Relaxed structures: Fe4Co3Pd

The Co and Pd atoms of Fe4Co3Pd were arranged in different patterns on the sites that they share. All patterns used one cell of 16 atoms with 8 of these sites, and the atoms and the lattice relaxed.

Fe4Co3Pd (P4/mmm), P4/mmm order with 50% unlike pairs, spin-polarized, relaxed in PBEsol:
{"group": "P4/mmm", "cell": {"a": 3.821, "c": 6.343}, "sites": [["Co", "1b", 0, 0, 0.5], ["Co", "1c", 0.5, 0.5, 0], ["Co", "1d", 0.5, 0.5, 0.5], ["Fe", "4i", 0, 0.5, 0.2663], ["Pd", "1a", 0, 0, 0]]}

Fe4Co3Pd (P4/mmm), P4/mmm order with 33% unlike pairs, spin-polarized, relaxed in PBEsol:
{"group": "P4/mmm", "cell": {"a": 5.723, "c": 2.844}, "sites": [["Co", "1a", 0, 0, 0], ["Co", "2f", 0, 0.5, 0], ["Fe", "4k", 0.238, 0.238, 0.5], ["Pd", "1c", 0.5, 0.5, 0]]}
